Relaxed structures: BaZrSb2O8

In BaZrSb2O8, every Zr atom was replaced by Sn or Hf. Each began in the structure of BaZrSb2O8, and the atoms and the lattice relaxed within its symmetry.

BaZrSb2O8 (P-3m1), relaxed in r2SCAN (our DFT code):
{"group": "P-3m1", "cell": {"a": 5.816, "c": 7.377}, "sites": [["Ba", "1a", 0, 0, 0], ["O", "2d", "1/3", "2/3", 0.9836], ["O", "6i", 0.1588, 0.3175, 0.3216], ["Sb", "2d", "1/3", "2/3", 0.2339], ["Zr", "1b", 0, 0, 0.5]]}

BaZrSb2O8 (P-3m1), relaxed in PBEsol+D3(BJ) (our DFT code):
{"group": "P-3m1", "cell": {"a": 5.776, "c": 7.214}, "sites": [["Ba", "1a", 0, 0, 0], ["O", "2d", "1/3", "2/3", 0.969], ["O", "6i", 0.1578, 0.3156, 0.3179], ["Sb", "2d", "1/3", "2/3", 0.2258], ["Zr", "1b", 0, 0, 0.5]]}

BaZrSb2O8 (P-3m1), relaxed in r2SCAN+D3(BJ)-ATM (our DFT code):
{"group": "P-3m1", "cell": {"a": 5.803, "c": 7.335}, "sites": [["Ba", "1a", 0, 0, 0], ["O", "2d", "1/3", "2/3", 0.9802], ["O", "6i", 0.1588, 0.3176, 0.3207], ["Sb", "2d", "1/3", "2/3", 0.2318], ["Zr", "1b", 0, 0, 0.5]]}

BaSnSb2O8 (P-3m1), unstable to distortion according to a learned potential, relaxed in PBEsol (VASP):
{"group": "P-3m1", "cell": {"a": 5.788, "c": 7.361}, "sites": [["Ba", "1a", 0, 0, 0], ["O", "2d", "1/3", "2/3", 0.9887], ["O", "6i", 0.1535, 0.3069, 0.3184], ["Sb", "2d", "1/3", "2/3", 0.2413], ["Sn", "1b", 0, 0, 0.5]]}

BaSnSb2O8 (P-3m1), unstable to distortion according to a learned potential, relaxed in PBEsol+D3(BJ) (our DFT code):
{"group": "P-3m1", "cell": {"a": 5.744, "c": 7.266}, "sites": [["Ba", "1a", 0, 0, 0], ["O", "2d", "1/3", "2/3", 0.9833], ["O", "6i", 0.154, 0.308, 0.3174], ["Sb", "2d", "1/3", "2/3", 0.2377], ["Sn", "1b", 0, 0, 0.5]]}

BaSnSb2O8 (P-3m1), unstable to distortion according to a learned potential, relaxed in r2SCAN+D3(BJ)-ATM (our DFT code):
{"group": "P-3m1", "cell": {"a": 5.756, "c": 7.348}, "sites": [["Ba", "1a", 0, 0, 0], ["O", "2d", "1/3", "2/3", 0.9923], ["O", "6i", 0.1552, 0.3105, 0.3223], ["Sb", "2d", "1/3", "2/3", 0.2431], ["Sn", "1b", 0, 0, 0.5]]}

BaHfSb2O8 (P-3m1), unstable to distortion according to a learned potential, relaxed in PBEsol+D3(BJ) (our DFT code):
{"group": "P-3m1", "cell": {"a": 5.765, "c": 7.206}, "sites": [["Ba", "1a", 0, 0, 0], ["Hf", "1b", 0, 0, 0.5], ["O", "2d", "1/3", "2/3", 0.9709], ["O", "6i", 0.1574, 0.3148, 0.3191], ["Sb", "2d", "1/3", "2/3", 0.2278]]}

BaHfSb2O8 (P-3m1), unstable to distortion according to a learned potential, relaxed in r2SCAN+D3(BJ)-ATM (our DFT code):
{"group": "P-3m1", "cell": {"a": 5.788, "c": 7.321}, "sites": [["Ba", "1a", 0, 0, 0], ["Hf", "1b", 0, 0, 0.5], ["O", "2d", "1/3", "2/3", 0.9819], ["O", "6i", 0.1583, 0.3166, 0.3223], ["Sb", "2d", "1/3", "2/3", 0.234]]}
